Relaxed structures: NiAu5

In NiAu5, every Ni atom was replaced by Co, Pd or Pt. Each began in the structure of NiAu5, and the atoms and the lattice relaxed within its symmetry.

NiAu5 (Cmmm), relaxed in PBEsol (our DFT code):
{"group": "Cmmm", "cell": {"a": 4.024, "b": 11.886, "c": 4.002}, "sites": [["Au", "2c", 0, 0.5, 0.5], ["Au", "4i", 0, 0.3383, 0], ["Au", "4j", 0, 0.1616, 0.5], ["Ni", "2a", 0, 0, 0]]}

NiAu5 (Cmmm), relaxed in r2SCAN+rVV10 (our DFT code):
{"group": "Cmmm", "cell": {"a": 4.058, "b": 11.898, "c": 4.008}, "sites": [["Au", "2c", 0, 0.5, 0.5], ["Au", "4i", 0, 0.3382, 0], ["Au", "4j", 0, 0.1609, 0.5], ["Ni", "2a", 0, 0, 0]]}

NiAu5 (Cmmm), relaxed in r2SCAN-L (VASP):
{"group": "Cmmm", "cell": {"a": 4.141, "b": 12.098, "c": 4.046}, "sites": [["Au", "2c", 0, 0.5, 0.5], ["Au", "4i", 0, 0.3378, 0], ["Au", "4j", 0, 0.16, 0.5], ["Ni", "2a", 0, 0, 0]]}

NiAu5 (Cmmm), relaxed in HSE06 (our DFT code):
{"group": "Cmmm", "cell": {"a": 4.101, "b": 11.907, "c": 4.038}, "sites": [["Au", "2c", 0, 0.5, 0.5], ["Au", "4i", 0, 0.3379, 0], ["Au", "4j", 0, 0.1608, 0.5], ["Ni", "2a", 0, 0, 0]]}

NiAu5 (Cmmm), relaxed in HISS (our DFT code):
{"group": "Cmmm", "cell": {"a": 4.091, "b": 11.869, "c": 4.041}, "sites": [["Au", "2c", 0, 0.5, 0.5], ["Au", "4i", 0, 0.3379, 0], ["Au", "4j", 0, 0.161, 0.5], ["Ni", "2a", 0, 0, 0]]}

NiAu5 (Cmmm), relaxed in AM05 (SIESTA):
{"group": "Cmmm", "cell": {"a": 4.075, "b": 11.815, "c": 4.023}, "sites": [["Au", "2c", 0, 0.5, 0.5], ["Au", "4i", 0, 0.3381, 0], ["Au", "4j", 0, 0.1613, 0.5], ["Ni", "2a", 0, 0, 0]]}

CoAu5 (Cmmm), spin-polarized, not the ground state, relaxed in r2SCAN (our DFT code):
{"group": "Cmmm", "cell": {"a": 3.871, "b": 12.512, "c": 4.152}, "sites": [["Au", "2c", 0, 0.5, 0.5], ["Au", "4i", 0, 0.341, 0], ["Au", "4j", 0, 0.1648, 0.5], ["Co", "2a", 0, 0, 0]]}

CoAu5 (Cmmm), spin-polarized, not the ground state, relaxed in r2SCAN+rVV10 (our DFT code):
{"group": "Cmmm", "cell": {"a": 3.852, "b": 12.42, "c": 4.13}, "sites": [["Au", "2c", 0, 0.5, 0.5], ["Au", "4i", 0, 0.3406, 0], ["Au", "4j", 0, 0.1647, 0.5], ["Co", "2a", 0, 0, 0]]}

CoAu5 (Cmmm), spin-polarized, not the ground state, relaxed in r2SCAN-L (VASP):
{"group": "Cmmm", "cell": {"a": 3.937, "b": 12.575, "c": 4.171}, "sites": [["Au", "2c", 0, 0.5, 0.5], ["Au", "4i", 0, 0.3407, 0], ["Au", "4j", 0, 0.1642, 0.5], ["Co", "2a", 0, 0, 0]]}

CoAu5 (Cmmm), spin-polarized, not the ground state, relaxed in HSE06 (our DFT code):
{"group": "Cmmm", "cell": {"a": 3.876, "b": 12.53, "c": 4.174}, "sites": [["Au", "2c", 0, 0.5, 0.5], ["Au", "4i", 0, 0.3397, 0], ["Au", "4j", 0, 0.1655, 0.5], ["Co", "2a", 0, 0, 0]]}

CoAu5 (Cmmm), spin-polarized, not the ground state, relaxed in HISS (our DFT code):
{"group": "Cmmm", "cell": {"a": 3.881, "b": 12.526, "c": 4.162}, "sites": [["Au", "2c", 0, 0.5, 0.5], ["Au", "4i", 0, 0.3392, 0], ["Au", "4j", 0, 0.1655, 0.5], ["Co", "2a", 0, 0, 0]]}

CoAu5 (Cmmm), spin-polarized, not the ground state, relaxed in AM05 (SIESTA) (doubtful: it relaxed to a cell whose proportions differ from the given one's by over 8%):
{"group": "Cmmm", "cell": {"a": 4.073, "b": 11.978, "c": 4.001}, "sites": [["Au", "2c", 0, 0.5, 0.5], ["Au", "4i", 0, 0.3376, 0], ["Au", "4j", 0, 0.1616, 0.5], ["Co", "2a", 0, 0, 0]]}

PdAu5 (Cmmm), relaxed in r2SCAN (our DFT code) (doubtful: two programs disagree under PBEsol):
{"group": "Cmmm", "cell": {"a": 4.148, "b": 12.056, "c": 4.093}, "sites": [["Au", "2c", 0, 0.5, 0.5], ["Au", "4i", 0, 0.3348, 0], ["Au", "4j", 0, 0.1646, 0.5], ["Pd", "2a", 0, 0, 0]]}

PdAu5 (Cmmm), relaxed in PBEsol (our DFT code) (doubtful: two programs disagree under PBEsol):
{"group": "Cmmm", "cell": {"a": 4.1, "b": 11.932, "c": 4.061}, "sites": [["Au", "2c", 0, 0.5, 0.5], ["Au", "4i", 0, 0.3348, 0], ["Au", "4j", 0, 0.1649, 0.5], ["Pd", "2a", 0, 0, 0]]}

PdAu5 (Cmmm), relaxed in r2SCAN+rVV10 (our DFT code):
{"group": "Cmmm", "cell": {"a": 4.122, "b": 11.988, "c": 4.072}, "sites": [["Au", "2c", 0, 0.5, 0.5], ["Au", "4i", 0, 0.3348, 0], ["Au", "4j", 0, 0.1647, 0.5], ["Pd", "2a", 0, 0, 0]]}

PdAu5 (Cmmm), relaxed in HSE06 (our DFT code):
{"group": "Cmmm", "cell": {"a": 4.158, "b": 12.009, "c": 4.107}, "sites": [["Au", "2c", 0, 0.5, 0.5], ["Au", "4i", 0, 0.3346, 0], ["Au", "4j", 0, 0.1647, 0.5], ["Pd", "2a", 0, 0, 0]]}

PdAu5 (Cmmm), relaxed in HISS (our DFT code):
{"group": "Cmmm", "cell": {"a": 4.152, "b": 12.002, "c": 4.105}, "sites": [["Au", "2c", 0, 0.5, 0.5], ["Au", "4i", 0, 0.3346, 0], ["Au", "4j", 0, 0.1648, 0.5], ["Pd", "2a", 0, 0, 0]]}

PdAu5 (Cmmm), relaxed in AM05 (SIESTA):
{"group": "Cmmm", "cell": {"a": 4.12, "b": 11.941, "c": 4.077}, "sites": [["Au", "2c", 0, 0.5, 0.5], ["Au", "4i", 0, 0.3351, 0], ["Au", "4j", 0, 0.1646, 0.5], ["Pd", "2a", 0, 0, 0]]}

PtAu5 (Cmmm), relaxed in r2SCAN+rVV10 (our DFT code):
{"group": "Cmmm", "cell": {"a": 4.145, "b": 11.982, "c": 4.066}, "sites": [["Au", "2c", 0, 0.5, 0.5], ["Au", "4i", 0, 0.3341, 0], ["Au", "4j", 0, 0.1648, 0.5], ["Pt", "2a", 0, 0, 0]]}

PtAu5 (Cmmm), relaxed in HSE06 (our DFT code):
{"group": "Cmmm", "cell": {"a": 4.178, "b": 11.997, "c": 4.099}, "sites": [["Au", "2c", 0, 0.5, 0.5], ["Au", "4i", 0, 0.3343, 0], ["Au", "4j", 0, 0.1645, 0.5], ["Pt", "2a", 0, 0, 0]]}

PtAu5 (Cmmm), relaxed in HISS (our DFT code):
{"group": "Cmmm", "cell": {"a": 4.171, "b": 11.98, "c": 4.097}, "sites": [["Au", "2c", 0, 0.5, 0.5], ["Au", "4i", 0, 0.3343, 0], ["Au", "4j", 0, 0.1645, 0.5], ["Pt", "2a", 0, 0, 0]]}

PtAu5 (Cmmm), relaxed in AM05 (SIESTA):
{"group": "Cmmm", "cell": {"a": 4.143, "b": 11.923, "c": 4.081}, "sites": [["Au", "2c", 0, 0.5, 0.5], ["Au", "4i", 0, 0.3344, 0], ["Au", "4j", 0, 0.1648, 0.5], ["Pt", "2a", 0, 0, 0]]}

PdAu5 (Cmmm), held on the lattice of NiAu5, relaxed in r2SCAN (our DFT code):
{"group": "Cmmm", "cell": {"a": 4.088, "b": 11.975, "c": 4.019}, "sites": [["Au", "2c", 0, 0.5, 0.5], ["Au", "4i", 0, 0.3348, 0], ["Au", "4j", 0, 0.1648, 0.5], ["Pd", "2a", 0, 0, 0]]}

PdAu5 (Cmmm), held on the lattice of NiAu5, relaxed in PBEsol (our DFT code):
{"group": "Cmmm", "cell": {"a": 4.024, "b": 11.886, "c": 4.002}, "sites": [["Au", "2c", 0, 0.5, 0.5], ["Au", "4i", 0, 0.3348, 0], ["Au", "4j", 0, 0.1649, 0.5], ["Pd", "2a", 0, 0, 0]]}

PdAu5 (Cmmm), held on the lattice of NiAu5, relaxed in r2SCAN+rVV10 (our DFT code):
{"group": "Cmmm", "cell": {"a": 4.057, "b": 11.899, "c": 4.009}, "sites": [["Au", "2c", 0, 0.5, 0.5], ["Au", "4i", 0, 0.3348, 0], ["Au", "4j", 0, 0.1649, 0.5], ["Pd", "2a", 0, 0, 0]]}

PdAu5 (Cmmm), held on the lattice of NiAu5, relaxed in HSE06 (our DFT code):
{"group": "Cmmm", "cell": {"a": 4.1, "b": 11.911, "c": 4.037}, "sites": [["Au", "2c", 0, 0.5, 0.5], ["Au", "4i", 0, 0.3346, 0], ["Au", "4j", 0, 0.1649, 0.5], ["Pd", "2a", 0, 0, 0]]}

PdAu5 (Cmmm), held on the lattice of NiAu5, relaxed in HISS (our DFT code):
{"group": "Cmmm", "cell": {"a": 4.091, "b": 11.869, "c": 4.041}, "sites": [["Au", "2c", 0, 0.5, 0.5], ["Au", "4i", 0, 0.3346, 0], ["Au", "4j", 0, 0.165, 0.5], ["Pd", "2a", 0, 0, 0]]}

PdAu5 (Cmmm), held on the lattice of NiAu5, relaxed in AM05 (SIESTA):
{"group": "Cmmm", "cell": {"a": 4.075, "b": 11.825, "c": 4.019}, "sites": [["Au", "2c", 0, 0.5, 0.5], ["Au", "4i", 0, 0.3352, 0], ["Au", "4j", 0, 0.1646, 0.5], ["Pd", "2a", 0, 0, 0]]}
